Relaxed structures: GaSn

Films of GaSn with (100) faces were cut to different thicknesses. Each has the bulk's composition, and bare surfaces. The in-plane lattice was held at the bulk's, and all atoms relaxed.

The (100) surface of GaSn (I-4m2), 8.3 Å film, relaxed in PBE (GPAW):
6
Lattice="5.5488 0 0 0 3.0967 0 0 0 18.5489" pbc="T T F"
Sn 0 0.728 6.462
Ga 2.774 1.088 6.736
Ga 0 0.813 9.274
Sn 2.774 2.522 9.274
Ga 2.774 1.088 11.813
Sn 0 0.728 12.087

The (100) surface of GaSn (I-4m2), 11.1 Å film, relaxed in PBE (GPAW):
8
Lattice="5.5488 0 0 0 3.0967 0 0 0 21.3233" pbc="T T F"
Sn 0 1.175 6.425
Ga 2.774 1.137 7.082
Ga 0 2.758 8.959
Sn 2.774 2.672 9.658
Sn 0 1.124 11.665
Ga 2.774 1.21 12.365
Ga 0 2.685 14.241
Sn 2.774 2.723 14.898

The (100) surface of GaSn (I-4m2), 13.9 Å film, relaxed in PBE (GPAW):
10
Lattice="5.5488 0 0 0 3.0967 0 0 0 24.0978" pbc="T T F"
Sn 0 1.32 6.35
Ga 2.774 1.311 6.947
Ga 0 2.878 8.892
Sn 2.774 2.855 9.502
Ga 2.774 1.31 12.049
Sn 0 2.866 12.049
Sn 2.774 2.855 14.595
Ga 0 2.878 15.205
Ga 2.774 1.311 17.151
Sn 0 1.32 17.748

The (100) surface of GaSn (I-4m2), 16.6 Å film, relaxed in PBE (GPAW):
12
Lattice="5.5488 0 0 0 3.0967 0 0 0 26.8722" pbc="T T F"
Sn 0 1.421 6.172
Ga 2.774 1.414 7.019
Ga 0 2.972 8.667
Sn 2.774 2.965 9.618
Sn 0 2.972 11.67
Ga 2.774 1.418 12.241
Ga 0 2.966 14.631
Sn 2.774 1.423 15.202
Sn 0 1.417 17.254
Ga 2.774 1.424 18.206
Ga 0 2.963 19.853
Sn 2.774 2.969 20.7
